Relaxed structures from a DFT study of C on Ge's site in GeSi (F-43m)

They can include metastable forms and reference structures, such as a clean host or a free molecule. Learned potentials proposed many of the starting structures, and made any amorphous part.

A periodic cell (CGe26Si27), relaxed in r2SCAN:
54
Lattice="-8.3202 0 8.3202 0 8.3202 8.3202 -8.3202 8.3202 0" pbc="T T T"
Ge -2.71 2.712 0.013
Ge -2.719 0.01 2.717
Ge -0.01 2.715 2.712
Ge -5.601 8.32 2.718
Ge -5.548 2.777 2.773
Ge -2.775 5.549 2.776
Si -4.16 4.165 4.16
Si -6.932 6.934 4.155
Si -9.71 9.716 4.16
Ge -2.772 2.778 5.547
Ge -5.544 5.549 5.544
Ge -8.318 8.318 5.543
Ge -5.545 11.088 5.548
Ge -5.601 0.01 5.604
Ge -8.309 2.714 5.61
Ge -2.716 8.317 5.605
Si -6.929 4.168 6.93
Si -9.706 6.939 6.934
Si -4.157 6.935 6.932
Si -12.478 9.716 6.931
Si -6.936 9.711 6.935
Si -9.707 12.494 6.931
Ge -5.608 2.713 8.308
Ge -8.32 5.544 8.32
Ge -2.725 5.598 8.325
Ge -11.095 8.319 8.322
Ge -5.545 8.319 8.319
Ge -8.319 11.1 8.32
C -8.317 16.614 8.323
Si -15.466 9.503 9.492
Si -9.507 15.467 9.503
Si -9.709 4.168 9.711
Si -12.483 6.935 9.709
Si -6.933 6.938 9.708
Si -9.703 9.711 9.706
Si -4.162 9.715 9.71
Si -12.479 12.478 9.708
Si -6.932 12.495 9.711
Ge -8.331 13.917 11.046
Ge -8.321 8.319 11.098
Ge -11.094 11.088 11.094
Ge -13.864 13.863 11.096
Si -9.707 6.934 12.485
Si -12.479 9.704 12.482
Si -6.929 9.716 12.482
Si -15.251 12.478 12.482
Si -9.708 12.478 12.481
Si -12.479 15.259 12.481
Ge -16.631 13.918 13.915
Ge -11.095 13.864 13.866
Si -12.479 12.479 15.255
Si -9.492 9.501 15.471
Si -15.454 15.468 15.457
Ge -13.914 13.917 16.634

A periodic cell (CGe26Si27, charge -2), relaxed in r2SCAN:
54
Lattice="-8.3202 0 8.3202 0 8.3202 8.3202 -8.3202 8.3202 0" pbc="T T T"
Ge -8.323 11.003 2.699
Ge -5.549 2.78 2.775
Si -6.947 6.93 4.142
Si -9.746 9.71 4.132
Si -4.159 4.178 4.16
Ge -2.767 2.785 5.547
Ge -5.554 5.551 5.55
Ge -8.334 8.329 5.529
Ge -5.548 11.09 5.548
Ge -2.706 8.319 5.617
Si -6.932 4.158 6.935
Si -9.716 6.934 6.92
Si -4.15 6.929 6.947
Si -12.499 9.712 6.894
Si -6.94 9.708 6.94
Si -9.712 12.528 6.932
Ge -8.32 5.545 8.317
Ge -11.105 8.329 8.306
Ge -5.533 8.33 8.336
Ge -13.936 11.002 8.312
Ge -2.706 11.003 8.338
Ge -8.318 11.12 8.322
C -8.312 16.598 8.327
Ge -11.036 13.943 8.378
Si -15.482 9.486 9.463
Si -9.521 15.566 9.493
Si -9.704 4.159 9.707
Si -12.489 6.931 9.694
Si -6.926 6.935 9.716
Si -9.698 9.709 9.703
Si -12.492 12.469 9.693
Si -6.924 12.526 9.715
Si -4.137 9.708 9.753
Ge -13.929 8.324 11.027
Ge -8.382 13.944 11.022
Ge -11.086 5.551 11.089
Ge -8.304 8.331 11.113
Ge -11.095 11.09 11.091
Ge -13.856 13.853 11.108
Ge -11.049 16.555 11.05
Si -9.692 6.929 12.497
Si -12.478 9.695 12.484
Si -6.888 9.709 12.511
Si -15.269 12.471 12.476
Si -9.692 12.47 12.484
Si -12.484 15.284 12.477
Ge -11.109 13.853 13.848
Ge -8.309 11.003 13.939
Ge -16.581 13.947 13.938
Ge -13.905 16.556 13.918
Si -12.471 12.469 15.267
Si -9.477 9.486 15.498
Si -15.449 15.567 15.457
Ge -13.927 13.94 16.585

A periodic cell (CGe26Si27, charge -2, atomic moments summing to 0.7 μB), relaxed in r2SCAN:
54
Lattice="-8.3202 0 8.3202 0 8.3202 8.3202 -8.3202 8.3202 0" pbc="T T T"
Ge -2.713 2.699 0.012
Ge -8.323 11.018 2.712
Ge -5.545 2.773 2.776
Si -6.941 6.934 4.136
Si -9.728 9.709 4.142
Si -4.158 4.178 4.161
Ge -5.544 5.563 5.547
Ge -8.325 8.318 5.534
Ge -11.088 11.099 5.55
Ge -8.306 2.7 5.612
Si -6.92 4.16 6.931
Si -9.71 6.932 6.927
Si -4.137 6.931 6.947
Si -12.492 9.715 6.914
Si -6.931 9.709 6.933
Si -9.702 12.514 6.938
Ge -8.321 5.532 8.32
Ge -11.101 8.321 8.314
Ge -5.535 8.315 8.326
Ge -13.924 11.02 8.324
Ge -8.318 11.098 8.322
C -8.318 16.601 8.323
Ge -11.021 13.925 8.366
Si -15.519 9.53 9.439
Si -9.484 15.492 9.47
Si -9.713 4.16 9.717
Si -12.501 6.94 9.697
Si -6.93 6.931 9.714
Si -9.706 9.712 9.712
Si -4.146 9.706 9.733
Si -12.494 12.483 9.69
Si -6.93 12.507 9.712
Ge -13.954 8.351 11.005
Ge -8.361 13.921 11.029
Ge -11.024 16.584 11.025
Ge -11.094 5.565 11.094
Ge -8.314 8.317 11.108
Ge -11.107 11.098 11.097
Ge -13.855 13.855 11.105
Si -9.696 6.934 12.505
Si -12.482 9.692 12.478
Si -6.907 9.705 12.501
Si -15.268 12.478 12.47
Si -9.698 12.478 12.488
Si -12.483 15.289 12.478
Ge -11.015 8.341 13.95
Ge -13.861 11.093 13.856
Ge -16.599 13.925 13.938
Ge -11.108 13.861 13.854
Ge -13.927 16.587 13.941
Si -12.474 12.478 15.263
Si -9.451 9.523 15.507
Si -15.485 15.494 15.477
Ge -13.931 13.924 16.601

A periodic cell (CGe26Si27, charge -4), relaxed in r2SCAN:
54
Lattice="-8.3202 0 8.3202 0 8.3202 8.3202 -8.3202 8.3202 0" pbc="T T T"
Ge -2.705 2.693 0.014
Ge -8.319 11.016 2.699
Ge -5.525 2.752 2.781
Si -6.926 6.96 4.104
Si -9.722 9.707 4.119
Si -4.151 4.19 4.153
Ge -2.773 2.759 5.527
Ge -5.533 5.593 5.534
Ge -8.323 8.313 5.521
Ge -8.283 2.689 5.605
Si -6.891 4.169 6.905
Si -9.702 6.917 6.918
Si -4.107 6.956 6.928
Si -12.496 9.709 6.901
Si -6.923 9.7 6.925
Si -9.709 12.501 6.917
Ge -8.314 5.51 8.313
Ge -11.098 8.312 8.3
Ge -5.524 8.309 8.325
Ge -13.919 11.011 8.31
Ge -8.308 11.102 8.315
C -8.322 16.371 8.317
Ge -11.04 13.908 8.358
Si -15.732 9.603 9.215
Si -9.487 15.418 9.472
Si -9.727 4.172 9.731
Si -6.921 6.914 9.707
Si -12.519 6.962 9.695
Si -9.696 9.699 9.702
Si -4.127 9.701 9.731
Si -12.484 12.458 9.669
Si -6.908 12.499 9.719
Ge -14.03 8.428 10.911
Ge -8.356 13.908 11.048
Ge -11.004 16.537 11.006
Ge -11.095 5.597 11.092
Ge -8.302 8.309 11.106
Ge -11.1 11.08 11.096
Ge -13.839 13.84 11.103
Si -9.702 6.958 12.523
Si -12.476 9.652 12.471
Si -6.888 9.695 12.504
Si -9.673 12.448 12.486
Si -15.278 12.461 12.46
Si -12.469 15.299 12.467
Ge -13.85 11.086 13.844
Ge -11.103 13.841 13.84
Ge -16.59 13.912 13.908
Ge -13.926 16.531 13.945
Ge -10.929 8.421 14.025
Si -12.464 12.458 15.271
Si -15.479 15.43 15.465
Si -9.222 9.611 15.725
Ge -13.905 13.914 16.587

A periodic cell (CGe26Si27, charge -4, atomic moments summing to 0.6 μB), relaxed in r2SCAN:
54
Lattice="-8.3202 0 8.3202 0 8.3202 8.3202 -8.3202 8.3202 0" pbc="T T T"
Ge -2.691 2.687 0.006
Ge -5.542 2.786 2.782
Si -6.939 6.939 4.141
Si -9.728 9.724 4.139
Si -4.151 4.183 4.169
Ge -8.318 8.333 5.539
Ge -8.308 2.688 5.637
Ge -5.541 5.562 5.563
Ge -11.076 11.111 5.561
Si -6.911 4.161 6.946
Si -9.705 6.932 6.929
Si -12.497 9.722 6.908
Si -6.919 9.725 6.945
Si -9.697 12.532 6.947
Si -4.124 6.931 6.968
Ge -8.31 5.539 8.329
Ge -11.099 8.326 8.313
Ge -5.521 8.327 8.345
Ge -13.934 10.996 8.347
Ge -8.31 11.114 8.332
C -8.311 16.614 8.33
Ge -10.994 13.945 8.407
Si -15.508 9.484 9.448
Si -9.488 15.587 9.473
Si -9.703 4.164 9.72
Si -12.498 6.936 9.695
Si -6.918 6.934 9.726
Si -9.703 9.722 9.716
Si -12.495 12.488 9.676
Si -6.922 12.528 9.715
Si -4.125 9.719 9.755
Ge -13.938 8.348 11.021
Ge -16.619 11.004 11.018
Ge -8.382 13.948 11.017
Ge -11.021 16.563 11.047
Ge -11.08 5.563 11.098
Ge -8.303 8.33 11.123
Ge -11.101 11.113 11.101
Ge -13.841 13.855 11.117
Si -9.682 6.935 12.519
Si -12.473 9.702 12.485
Si -6.886 9.716 12.52
Si -15.278 12.491 12.465
Si -9.679 12.486 12.496
Si -12.476 15.308 12.481
Ge -13.857 11.114 13.861
Ge -11.106 13.862 13.853
Ge -13.911 16.558 13.941
Ge -11.013 8.337 13.955
Ge -16.562 13.943 13.965
Si -12.461 12.488 15.284
Si -9.455 9.485 15.512
Si -15.48 15.584 15.481
Ge -13.946 13.948 16.573

A periodic cell (CGe26Si27, charge -3, atomic moments summing to 0.4 μB), relaxed in r2SCAN:
54
Lattice="-8.3202 0 8.3202 0 8.3202 8.3202 -8.3202 8.3202 0" pbc="T T T"
Ge -2.707 2.706 0.029
Ge -0.013 2.712 2.712
Ge -5.525 2.751 2.78
Si -6.924 6.962 4.102
Si -9.718 9.705 4.131
Si -4.152 4.188 4.152
Ge -2.777 2.758 5.526
Ge -5.529 5.601 5.526
Ge -8.319 8.308 5.524
Ge -8.273 2.705 5.601
Si -6.888 4.183 6.899
Si -9.699 6.919 6.924
Si -4.108 6.958 6.921
Si -12.49 9.709 6.91
Si -6.924 9.697 6.926
Si -9.71 12.487 6.914
Ge -5.59 2.714 8.297
Ge -8.313 5.513 8.314
Ge -11.098 8.308 8.305
Ge -5.526 8.305 8.32
Ge -8.31 11.094 8.313
Ge -11.043 13.898 8.335
C -8.318 16.375 8.312
Si -15.731 9.63 9.215
Si -9.484 15.389 9.469
Si -9.73 4.183 9.737
Si -6.925 6.918 9.704
Si -12.521 6.962 9.699
Si -9.696 9.697 9.701
Si -4.132 9.695 9.725
Si -12.478 12.462 9.678
Si -6.91 12.482 9.716
Ge -14.03 8.426 10.911
Ge -8.336 13.894 11.049
Ge -11.006 16.559 11.013
Ge -11.1 5.603 11.096
Ge -8.306 8.306 11.105
Ge -11.097 11.078 11.094
Ge -13.848 13.843 11.097
Si -9.707 6.96 12.521
Si -12.479 9.655 12.466
Si -6.896 9.693 12.498
Si -15.268 12.461 12.466
Si -9.68 12.451 12.485
Si -12.471 15.277 12.474
Ge -13.851 11.078 13.846
Ge -11.094 13.842 13.851
Ge -16.612 13.9 13.9
Ge -13.926 16.558 13.946
Ge -10.933 8.421 14.018
Si -12.462 12.453 15.264
Si -15.476 15.39 15.465
Si -9.219 9.632 15.726
Ge -13.899 13.896 16.608

A periodic cell (CGe26Si27, charge -3, atomic moments summing to 1 μB), relaxed in r2SCAN:
54
Lattice="-8.3202 0 8.3202 0 8.3202 8.3202 -8.3202 8.3202 0" pbc="T T T"
Ge -5.551 2.778 2.771
Si -6.939 6.936 4.136
Si -9.722 9.718 4.142
Si -4.159 4.168 4.162
Ge -5.545 5.558 5.55
Ge -8.322 8.321 5.536
Ge -8.315 2.698 5.623
Ge -11.085 11.102 5.555
Si -6.915 4.158 6.935
Si -9.71 6.925 6.928
Si -12.495 9.717 6.917
Si -6.923 9.715 6.933
Si -9.702 12.508 6.941
Si -4.134 6.925 6.952
Ge -8.318 5.531 8.322
Ge -11.103 8.314 8.313
Ge -5.533 8.313 8.33
Ge -13.934 11.008 8.339
Ge -2.703 11.015 8.318
Ge -8.318 11.094 8.322
C -8.318 16.608 8.321
Ge -11.007 13.925 8.375
Si -15.513 9.49 9.444
Si -9.489 15.529 9.466
Si -9.715 4.161 9.716
Si -12.503 6.93 9.695
Si -6.928 6.925 9.715
Si -9.713 9.712 9.711
Si -4.142 9.713 9.728
Si -12.497 12.486 9.678
Si -6.935 12.505 9.705
Ge -13.945 8.345 11.013
Ge -16.63 11.014 11.02
Ge -8.366 13.93 11.019
Ge -11.026 16.597 11.032
Ge -11.092 5.558 11.097
Ge -8.316 8.318 11.11
Ge -11.11 11.102 11.096
Ge -13.852 13.853 11.107
Si -9.694 6.93 12.51
Si -12.482 9.693 12.478
Si -6.911 9.713 12.5
Si -15.276 12.486 12.462
Si -9.694 12.481 12.485
Si -12.482 15.288 12.477
Ge -11.021 8.333 13.945
Ge -13.861 11.106 13.854
Ge -16.591 13.923 13.949
Ge -11.106 13.859 13.851
Ge -13.926 16.594 13.937
Si -12.47 12.486 15.27
Si -9.464 9.487 15.499
Si -15.488 15.525 15.477
Ge -13.947 13.927 16.59

A periodic cell (CGe26Si27, charge -1, atomic moments summing to 0.4 μB), relaxed in r2SCAN:
54
Lattice="-8.3202 0 8.3202 0 8.3202 8.3202 -8.3202 8.3202 0" pbc="T T T"
Ge -2.709 2.699 0.014
Ge -0.007 2.701 2.707
Ge -5.549 2.779 2.774
Si -6.94 6.931 4.149
Si -9.728 9.711 4.144
Si -4.16 4.171 4.16
Ge -2.769 2.781 5.547
Ge -5.548 5.551 5.547
Ge -8.325 8.324 5.536
Ge -5.546 11.088 5.548
Ge -8.31 2.701 5.613
Ge -2.712 8.319 5.611
Si -6.931 4.164 6.932
Si -9.711 6.937 6.927
Si -4.153 6.932 6.941
Si -12.49 9.711 6.911
Si -6.937 9.71 6.938
Si -9.709 12.511 6.932
Ge -5.611 2.7 8.309
Ge -8.321 5.546 8.319
Ge -11.101 8.324 8.314
Ge -5.538 8.325 8.327
Ge -8.319 11.109 8.322
C -8.315 16.612 8.325
Ge -11.039 13.93 8.353
Si -15.472 9.498 9.483
Si -9.517 15.516 9.506
Si -9.708 4.163 9.71
Si -12.487 6.932 9.7
Si -6.93 6.938 9.712
Si -9.701 9.71 9.704
Si -4.148 9.71 9.733
Si -12.485 12.474 9.701
Si -6.928 12.511 9.711
Ge -13.924 8.321 11.033
Ge -8.357 13.928 11.035
Ge -11.045 16.597 11.045
Ge -11.092 5.551 11.093
Ge -8.314 8.325 11.106
Ge -11.094 11.089 11.093
Ge -13.86 13.859 11.102
Si -9.7 6.931 12.491
Si -12.478 9.699 12.482
Si -6.909 9.71 12.497
Si -15.259 12.474 12.478
Si -9.701 12.474 12.484
Si -12.482 15.274 12.479
Ge -16.606 13.93 13.925
Ge -11.102 13.86 13.857
Ge -13.912 16.597 13.919
Si -12.475 12.474 15.26
Si -15.449 15.517 15.45
Si -9.485 9.496 15.481
Ge -13.922 13.929 16.606

A periodic cell (CGe63Si64, charge -1, atomic moments summing to 0.3 μB), relaxed in r2SCAN:
128
Lattice="-11.0936 0 11.0936 0 11.0936 11.0936 -11.0936 11.0936 0" pbc="T T T"
Ge -2.697 2.688 0.011
Ge -0.006 2.687 2.696
Ge -8.392 11.091 2.7
Ge -5.543 2.765 2.78
Ge -2.769 5.541 2.774
Ge -8.323 5.552 2.771
Si -9.711 9.706 4.144
Si -12.497 12.48 4.144
Si -4.161 4.164 4.161
Si -6.935 6.941 4.158
Ge -2.779 2.765 5.543
Ge -5.546 5.551 5.547
Ge -8.327 8.323 5.543
Ge -11.103 11.091 5.531
Ge -5.545 11.085 5.549
Ge -8.323 13.86 5.539
Ge -8.314 2.766 5.552
Ge -11.091 16.635 5.551
Si -6.931 4.163 6.933
Si -9.706 6.932 6.933
Si -4.159 6.94 6.936
Si -12.484 9.705 6.926
Si -6.938 9.705 6.938
Si -15.259 12.477 6.927
Si -9.714 12.477 6.926
Si -12.489 15.254 6.931
Ge -5.549 2.765 8.315
Ge -8.321 5.541 8.321
Ge -2.771 5.552 8.323
Ge -11.098 8.315 8.318
Ge -5.544 8.322 8.328
Ge -13.87 11.089 8.315
Ge -8.324 11.094 8.323
Ge -11.098 13.865 8.318
Ge -5.54 13.861 8.325
Ge -8.326 16.641 8.329
Ge -11.084 2.688 8.397
Ge -2.699 11.09 8.396
Si -9.704 4.148 9.704
Si -12.481 6.923 9.706
Si -6.933 6.931 9.708
Si -15.26 9.706 9.702
Si -9.706 9.701 9.707
Si -4.147 9.707 9.71
Si -18.043 12.48 9.691
Si -12.48 12.476 9.705
Si -6.929 12.477 9.714
Si -15.254 15.253 9.7
Si -9.714 15.255 9.714
Si -12.484 18.05 9.704
Ge -8.397 2.688 11.085
Ge -11.093 5.531 11.094
Ge -13.869 8.315 11.089
Ge -8.317 8.314 11.1
Ge -16.654 11.092 11.085
Ge -11.092 11.087 11.096
Ge -5.532 11.093 11.103
Ge -13.865 13.865 11.09
Ge -8.32 13.864 11.098
Ge -16.638 16.634 11.096
Ge -5.548 16.635 11.094
Ge -11.093 16.659 11.094
Ge -13.793 19.491 11.104
C -11.091 22.175 11.096
Si -21.013 12.265 12.261
Si -12.278 21.046 12.266
Si -12.482 4.148 12.484
Si -15.251 6.931 12.482
Si -9.705 6.924 12.482
Si -18.04 9.707 12.477
Si -12.48 9.701 12.481
Si -6.926 9.706 12.485
Si -15.258 12.478 12.473
Si -9.704 12.477 12.484
Si -4.145 12.481 12.498
Si -18.066 15.215 12.472
Si -12.473 15.256 12.475
Si -6.932 15.253 12.488
Si -15.213 18.063 12.477
Si -9.703 18.051 12.484
Ge -11.108 19.494 13.787
Ge -13.802 22.163 13.801
Ge -16.641 8.323 13.86
Ge -11.089 8.315 13.871
Ge -13.862 11.095 13.866
Ge -8.315 11.089 13.874
Ge -16.647 13.86 13.863
Ge -11.089 13.866 13.87
Ge -19.411 16.625 13.869
Ge -13.861 16.642 13.86
Ge -16.626 19.412 13.872
Si -18.06 12.474 15.22
Si -20.808 15.215 15.216
Si -12.479 18.065 15.213
Si -15.223 20.817 15.224
Si -12.479 6.932 15.257
Si -15.248 9.705 15.25
Si -9.703 9.706 15.262
Si -12.473 12.478 15.262
Si -6.926 12.477 15.263
Si -15.251 15.252 15.251
Si -9.698 15.254 15.256
Si -18.023 18.025 15.259
Ge -13.859 8.323 16.646
Ge -13.863 13.86 16.649
Ge -16.64 16.628 16.641
Ge -11.094 16.636 16.638
Ge -13.871 19.412 16.627
Ge -16.639 22.163 16.642
Ge -11.084 11.092 16.657
Ge -19.41 19.412 16.655
Si -12.476 9.706 18.043
Si -9.689 12.481 18.043
Si -18.03 15.252 18.03
Si -15.257 18.026 18.023
Si -15.219 12.474 18.063
Si -12.472 15.216 18.064
Si -20.802 18.064 18.07
Si -18.059 20.818 18.055
Ge -13.869 16.626 19.412
Ge -16.654 19.413 19.408
Ge -22.174 19.494 19.494
Ge -19.479 22.163 19.48
Si -15.216 15.215 20.809
Si -18.066 18.064 20.803
Si -12.266 12.267 21.02
Si -21.004 21.046 21.013
Ge -19.487 19.491 22.176

A periodic cell (CGe63Si64), relaxed in r2SCAN:
128
Lattice="-11.0936 0 11.0936 0 11.0936 11.0936 -11.0936 11.0936 0" pbc="T T T"
Ge -2.706 2.706 0.004
Ge -8.391 8.394 0.009
C -11.093 11.089 0.002
Ge -2.706 0.005 2.704
Ge -0.003 2.706 2.706
Ge -11.085 8.394 2.702
Ge -8.39 11.087 2.703
Ge -5.549 2.777 2.773
Ge -2.774 5.548 2.774
Ge -5.549 8.316 2.773
Si -4.163 4.164 4.158
Si -6.934 6.93 4.16
Si -9.705 9.707 4.156
Si -12.486 12.487 4.152
Ge -8.32 2.777 5.545
Ge -2.776 2.78 5.543
Ge -5.547 5.548 5.547
Ge -13.863 8.323 5.541
Ge -8.322 8.318 5.543
Ge -11.096 11.098 5.536
Ge -5.546 11.095 5.547
Ge -8.321 13.863 5.543
Ge -2.771 8.319 5.551
Si -6.934 4.162 6.931
Si -9.711 6.932 6.929
Si -4.16 6.933 6.933
Si -12.48 9.713 6.929
Si -6.934 9.705 6.93
Si -15.257 12.485 6.929
Si -9.71 12.478 6.931
Si -12.479 15.257 6.931
Ge -5.549 2.78 8.319
Ge -13.864 5.547 8.324
Ge -8.322 5.546 8.316
Ge -2.772 5.551 8.32
Ge -16.646 8.324 8.326
Ge -11.097 8.321 8.315
Ge -5.547 8.319 8.318
Ge -13.869 11.1 8.316
Ge -8.321 11.092 8.317
Ge -11.093 13.871 8.318
Ge -5.544 13.861 8.324
Ge -8.389 0.006 8.391
Ge -11.089 2.705 8.39
Ge -0.007 8.393 8.393
Ge -2.704 11.088 8.391
Si -9.702 4.152 9.703
Si -12.474 6.932 9.71
Si -6.933 6.93 9.705
Si -15.255 9.713 9.707
Si -9.707 9.704 9.704
Si -4.156 9.704 9.703
Si -18.033 12.487 9.703
Si -12.479 12.482 9.705
Si -6.934 12.474 9.71
Si -15.251 15.256 9.709
Si -9.708 15.258 9.707
Si -12.482 18.033 9.706
Ge -8.388 2.706 11.091
Ge -11.094 5.534 11.094
Ge -13.869 8.32 11.09
Ge -8.32 8.317 11.092
Ge -2.703 8.393 11.086
Ge -16.65 11.097 11.092
Ge -11.096 11.09 11.091
Ge -5.537 11.095 11.095
Ge -13.866 13.866 11.096
Ge -8.323 13.865 11.091
Ge -16.641 16.641 11.097
Ge -11.094 16.647 11.093
Ge -5.547 16.637 11.09
Si -21.01 12.271 12.271
Si -12.268 21.014 12.268
Si -12.484 4.152 12.485
Si -15.254 6.932 12.477
Si -9.71 6.93 12.476
Si -18.03 9.705 12.483
Si -12.48 9.703 12.479
Si -6.932 9.709 12.476
Si -15.253 12.475 12.479
Si -9.71 12.478 12.478
Si -4.154 12.486 12.485
Si -18.059 15.221 12.482
Si -12.48 15.257 12.479
Si -6.937 15.254 12.477
Si -9.706 18.032 12.481
Si -15.219 18.063 12.475
Ge -8.321 5.547 13.864
Ge -11.09 8.32 13.868
Ge -5.542 8.324 13.863
Ge -13.867 11.089 13.869
Ge -8.322 11.092 13.865
Ge -16.644 13.861 13.865
Ge -11.097 13.866 13.866
Ge -13.864 16.65 13.864
Ge -8.323 16.642 13.866
Si -18.061 12.475 15.219
Si -20.797 15.221 15.22
Si -12.474 18.064 15.218
Si -15.221 20.801 15.22
Si -12.478 6.933 15.254
Si -15.254 9.703 15.255
Si -9.71 9.711 15.258
Si -12.478 12.475 15.255
Si -6.935 12.48 15.252
Si -15.253 15.254 15.253
Si -9.71 15.254 15.252
Si -18.023 18.027 15.257
Ge -8.324 8.323 16.646
Ge -5.549 11.091 16.639
Ge -13.865 13.861 16.644
Ge -22.181 16.641 16.639
Ge -16.639 16.638 16.642
Ge -11.101 16.636 16.64
Ge -11.092 11.097 16.652
Si -12.482 9.706 18.033
Si -9.701 12.486 18.035
Si -18.027 15.254 18.029
Si -15.256 18.028 18.026
Si -15.219 12.476 18.062
Si -12.483 15.219 18.062
Si -20.805 18.063 18.063
Si -18.06 20.802 18.061
Ge -19.416 16.65 19.418
Si -15.219 15.22 20.798
Si -18.061 18.063 20.808
Si -12.271 12.271 21.011
Si -21.013 21.014 21.014

A periodic cell (CGe26Si27), relaxed in HSE06:
54
Lattice="-8.3202 0 8.3202 0 8.3202 8.3202 -8.3202 8.3202 0" pbc="T T T"
Ge -2.71 2.712 0.013
Ge -2.719 0.01 2.717
Ge -0.01 2.715 2.712
Ge -5.601 8.32 2.718
Ge -5.548 2.777 2.773
Ge -2.775 5.549 2.776
Si -4.16 4.165 4.16
Si -6.932 6.934 4.155
Si -9.71 9.716 4.16
Ge -2.772 2.778 5.547
Ge -5.544 5.549 5.544
Ge -8.318 8.318 5.543
Ge -5.545 11.088 5.548
Ge -5.601 0.01 5.604
Ge -8.309 2.714 5.61
Ge -2.716 8.317 5.605
Si -6.929 4.168 6.93
Si -9.706 6.939 6.934
Si -4.157 6.935 6.932
Si -12.478 9.716 6.931
Si -6.936 9.711 6.935
Si -9.707 12.494 6.931
Ge -5.608 2.713 8.308
Ge -8.32 5.544 8.32
Ge -2.725 5.598 8.325
Ge -11.095 8.319 8.322
Ge -5.545 8.319 8.319
Ge -8.319 11.1 8.32
C -8.317 16.614 8.323
Si -15.466 9.503 9.492
Si -9.507 15.467 9.503
Si -9.709 4.168 9.711
Si -12.483 6.935 9.709
Si -6.933 6.938 9.708
Si -9.703 9.711 9.706
Si -4.162 9.715 9.71
Si -12.479 12.478 9.708
Si -6.932 12.495 9.711
Ge -8.331 13.917 11.046
Ge -8.321 8.319 11.098
Ge -11.094 11.088 11.094
Ge -13.864 13.863 11.096
Si -9.707 6.934 12.485
Si -12.479 9.704 12.482
Si -6.929 9.716 12.482
Si -15.251 12.478 12.482
Si -9.708 12.478 12.481
Si -12.479 15.259 12.481
Ge -16.631 13.918 13.915
Ge -11.095 13.864 13.866
Si -12.479 12.479 15.255
Si -9.492 9.501 15.471
Si -15.454 15.468 15.457
Ge -13.914 13.917 16.634

A periodic cell (CGe26Si27, charge -1, net moment 1 μB), relaxed in HSE06:
54
Lattice="-8.3202 0 8.3202 0 8.3202 8.3202 -8.3202 8.3202 0" pbc="T T T"
Ge -2.709 2.699 0.014
Ge -0.007 2.701 2.707
Ge -5.549 2.779 2.774
Si -6.94 6.931 4.149
Si -9.728 9.711 4.144
Si -4.16 4.171 4.16
Ge -2.769 2.781 5.547
Ge -5.548 5.551 5.547
Ge -8.325 8.324 5.536
Ge -5.546 11.088 5.548
Ge -8.31 2.701 5.613
Ge -2.712 8.319 5.611
Si -6.931 4.164 6.932
Si -9.711 6.937 6.927
Si -4.153 6.932 6.941
Si -12.49 9.711 6.911
Si -6.937 9.71 6.938
Si -9.709 12.511 6.932
Ge -5.611 2.7 8.309
Ge -8.321 5.546 8.319
Ge -11.101 8.324 8.314
Ge -5.538 8.325 8.327
Ge -8.319 11.109 8.322
C -8.315 16.612 8.325
Ge -11.039 13.93 8.353
Si -15.472 9.498 9.483
Si -9.517 15.516 9.506
Si -9.708 4.163 9.71
Si -12.487 6.932 9.7
Si -6.93 6.938 9.712
Si -9.701 9.71 9.704
Si -4.148 9.71 9.733
Si -12.485 12.474 9.701
Si -6.928 12.511 9.711
Ge -13.924 8.321 11.033
Ge -8.357 13.928 11.035
Ge -11.045 16.597 11.045
Ge -11.092 5.551 11.093
Ge -8.314 8.325 11.106
Ge -11.094 11.089 11.093
Ge -13.86 13.859 11.102
Si -9.7 6.931 12.491
Si -12.478 9.699 12.482
Si -6.909 9.71 12.497
Si -15.259 12.474 12.478
Si -9.701 12.474 12.484
Si -12.482 15.274 12.479
Ge -16.606 13.93 13.925
Ge -11.102 13.86 13.857
Ge -13.912 16.597 13.919
Si -12.475 12.474 15.26
Si -15.449 15.517 15.45
Si -9.485 9.496 15.481
Ge -13.922 13.929 16.606

A periodic cell (CGe26Si27, charge -2), relaxed in HSE06:
54
Lattice="-8.3202 0 8.3202 0 8.3202 8.3202 -8.3202 8.3202 0" pbc="T T T"
Ge -5.605 8.315 2.712
Ge -8.328 11.004 2.705
Ge -5.548 2.775 2.776
Si -6.949 6.931 4.147
Si -9.748 9.702 4.133
Si -4.159 4.173 4.16
Ge -2.769 2.779 5.547
Ge -5.551 5.552 5.548
Ge -8.333 8.329 5.534
Ge -5.545 11.092 5.546
Ge -2.713 8.312 5.612
Si -6.93 4.157 6.931
Si -9.716 6.931 6.921
Si -4.153 6.93 6.949
Si -12.5 9.702 6.894
Si -6.938 9.712 6.938
Si -9.712 12.524 6.931
Ge -8.321 5.542 8.319
Ge -11.1 8.328 8.307
Ge -5.537 8.329 8.335
Ge -13.931 11.005 8.307
Ge -2.71 11.005 8.34
Ge -8.319 11.117 8.322
C -8.312 16.613 8.327
Ge -11.033 13.944 8.372
Si -15.474 9.49 9.471
Si -9.519 15.571 9.493
Si -9.707 4.157 9.711
Si -12.486 6.931 9.693
Si -6.926 6.933 9.716
Si -9.701 9.712 9.705
Si -12.49 12.474 9.696
Si -6.925 12.521 9.714
Si -4.138 9.7 9.753
Ge -8.374 13.945 11.021
Ge -11.049 16.551 11.049
Ge -11.087 5.553 11.092
Ge -8.305 8.33 11.108
Ge -11.095 11.093 11.094
Ge -13.854 13.857 11.109
Si -9.691 6.932 12.494
Si -12.479 9.699 12.481
Si -6.888 9.7 12.509
Si -15.265 12.476 12.476
Si -9.695 12.477 12.484
Si -12.485 15.289 12.477
Ge -11.111 13.857 13.848
Ge -8.305 11.006 13.932
Ge -16.587 13.948 13.938
Ge -13.906 16.554 13.918
Si -12.472 12.474 15.266
Si -9.484 9.489 15.487
Si -15.449 15.572 15.458
Ge -13.928 13.942 16.591
